Relaxed structures: Cs2LiVS4

In Cs2LiVS4, every Cs atom was replaced by K or Rb. Each began in the structure of Cs2LiVS4, and the atoms and the lattice relaxed within its symmetry.

Cs2LiVS4 (Fddd), relaxed in r2SCAN (VASP):
{"group": "Fddd", "origin": 2, "cell": {"a": 5.878, "b": 13.842, "c": 24.582}, "sites": [["Cs", "16g", 0.125, 0.125, 0.3022], ["Li", "8b", 0.125, 0.125, 0.625], ["S", "32h", 0.0906, 0.286, 0.4249], ["V", "8a", 0.125, 0.125, 0.125]]}

Rb2LiVS4 (Fddd), relaxed in r2SCAN (VASP):
{"group": "Fddd", "origin": 2, "cell": {"a": 5.83, "b": 13.231, "c": 23.359}, "sites": [["Li", "8b", 0.125, 0.125, 0.625], ["Rb", "16g", 0.125, 0.125, 0.3034], ["S", "32h", 0.0909, 0.2814, 0.4275], ["V", "8a", 0.125, 0.125, 0.125]]}

Rb2LiVS4 (Fddd), held on the lattice of Cs2LiVS4, relaxed in r2SCAN (VASP):
{"group": "Fddd", "origin": 2, "cell": {"a": 5.878, "b": 13.843, "c": 24.577}, "sites": [["Li", "8b", 0.125, 0.125, 0.625], ["Rb", "16g", 0.125, 0.125, 0.302], ["S", "32h", 0.0883, 0.2848, 0.425], ["V", "8a", 0.125, 0.125, 0.125]]}

Rb2LiVS4 (Fddd), held on the lattice of Cs2LiVS4, relaxed in PBEsol (VASP):
{"group": "Fddd", "origin": 2, "cell": {"a": 5.805, "b": 13.633, "c": 24.037}, "sites": [["Li", "8b", 0.125, 0.125, 0.625], ["Rb", "16g", 0.125, 0.125, 0.3022], ["S", "32h", 0.0893, 0.2834, 0.4261], ["V", "8a", 0.125, 0.125, 0.125]]}
